Relaxed structures: Ni3Sb2As2

In Ni3Sb2As2, one Ni atom in 12 (8-fold site) was replaced by Co or Ag. All runs used one cell of 28 atoms, in which the atoms and the lattice relaxed.

Co substituting for Ni (8-fold site) in Ni3Sb2As2 (P21/c), 1 in 12, relaxed in r2SCAN:
28
Lattice="4.3624 0.0075 6.0695 -6.1225 6.3914 0.0032 -6.1515 -6.419 0.0081" pbc="T T T"
Ni -6.137 -0.014 0.006
Ni 0 0 0
Sb -7.226 -2.237 0.728
Sb -7.229 4.171 0.714
As -10.256 -1.04 0.781
As -4.116 -1.011 0.775
Ni -8.296 0.13 1.47
Ni -2.16 0.148 1.461
Ni -4.864 -3.058 1.573
Ni -4.854 3.327 1.576
As -2.91 -4.208 2.267
Sb -5.923 0.958 2.337
Sb 0.202 1.003 2.336
As -2.872 2.205 2.279
Ni -0.895 -3.206 3.039
Co -0.88 3.199 3.036
Sb -8.114 -1.023 3.745
Sb -1.989 -0.979 3.743
As -5.039 -2.225 3.801
As -5.002 4.188 3.814
Ni -3.057 -3.348 4.505
Ni -3.047 3.038 4.507
Ni -5.752 -0.168 4.62
Ni 0.384 -0.15 4.611
As -3.796 0.991 5.305
As 2.344 1.02 5.3
Sb -0.683 -4.191 5.367
Sb -0.686 2.217 5.353

Co substituting for Ni (8-fold site) in Ni3Sb2As2 (P21/c), 1 in 12, relaxed in PBEsol:
28
Lattice="4.3182 0.0073 6.0334 -6.0656 6.3538 0.0065 -6.0932 -6.3802 0.0111" pbc="T T T"
Ni -6.079 -0.013 0.009
Ni 0 0 0
Sb -7.18 -2.226 0.723
Sb -7.181 4.143 0.71
As -10.155 -1.047 0.791
As -4.07 -1.019 0.779
Ni -2.127 0.141 1.441
Ni -8.207 0.122 1.454
Ni -4.831 -3.045 1.577
Ni -4.821 3.3 1.582
As -2.89 -4.198 2.249
Sb -5.848 0.951 2.333
Sb 0.222 0.995 2.327
As -2.851 2.178 2.261
Ni -0.887 -3.186 3.022
Co -0.874 3.181 3.02
Sb -8.063 -1.015 3.724
Sb -1.993 -0.97 3.718
As -4.99 -2.197 3.79
As -4.951 4.179 3.802
Ni -3.02 -3.319 4.469
Ni -3.01 3.026 4.474
Ni -5.714 -0.16 4.61
Ni 0.367 -0.141 4.597
Sb -0.659 -4.162 5.341
As -3.771 1 5.272
As 2.315 1.028 5.26
Sb -0.66 2.207 5.328

Ag substituting for Ni (8-fold site) in Ni3Sb2As2 (P21/c), 1 in 12, relaxed in r2SCAN:
28
Lattice="4.3897 -0.0461 6.1823 -6.1713 6.449 -0.0458 -6.1546 -6.4326 0.0385" pbc="T T T"
Ni -6.163 0.008 -0.004
Ni 0 0 0
Sb -7.233 -2.192 0.615
As -4.113 -1.006 0.739
Sb -7.288 4.211 0.703
As -10.291 -1.004 0.754
Ni -8.32 0.148 1.482
Ni -2.13 0.165 1.494
Ni -4.83 -3.06 1.579
Ni -4.944 3.426 1.579
As -2.909 -4.246 2.343
Sb 0.381 0.843 2.331
Sb -5.935 0.967 2.378
As -3.188 2.046 2.376
Ni -0.882 -3.239 3.11
Ag -0.891 3.201 3.068
As -4.748 -2.076 3.799
Sb -2.001 -0.997 3.797
Sb -8.318 -0.873 3.844
As -5.027 4.217 3.832
Ni -2.992 -3.455 4.596
Ni -3.106 3.03 4.596
Ni -5.807 -0.195 4.681
Ni 0.383 -0.178 4.693
As -3.823 0.976 5.436
As 2.355 0.974 5.421
Sb -0.649 -4.24 5.472
Sb -0.704 2.162 5.56

Ag substituting for Ni (8-fold site) in Ni3Sb2As2 (P21/c), 1 in 12, relaxed in PBEsol:
28
Lattice="4.3559 -0.0338 6.1505 -6.1166 6.3969 -0.0382 -6.1023 -6.3829 0.0225" pbc="T T T"
Ni -6.109 0.007 -0.008
Ni 0 0 0
Sb -7.209 -2.182 0.602
As -10.189 -1.023 0.731
Sb -7.245 4.174 0.694
As -4.067 -1.001 0.755
Ni -8.242 0.141 1.451
Ni -2.091 0.167 1.482
Ni -4.806 -3.041 1.571
Ni -4.909 3.386 1.587
As -2.888 -4.218 2.311
Sb 0.397 0.839 2.331
Sb -5.891 0.952 2.362
As -3.138 2.037 2.355
Ni -0.873 -3.208 3.087
Ag -0.88 3.182 3.056
As -4.725 -2.056 3.78
Sb -1.972 -0.972 3.773
Sb -8.26 -0.859 3.804
As -4.975 4.198 3.824
Ni -2.954 -3.406 4.548
Ni -3.057 3.021 4.564
Ni -5.772 -0.187 4.653
Ni 0.379 -0.161 4.684
Sb -0.618 -4.194 5.44
As -3.796 0.981 5.38
As 2.326 1.003 5.404
Sb -0.654 2.162 5.532
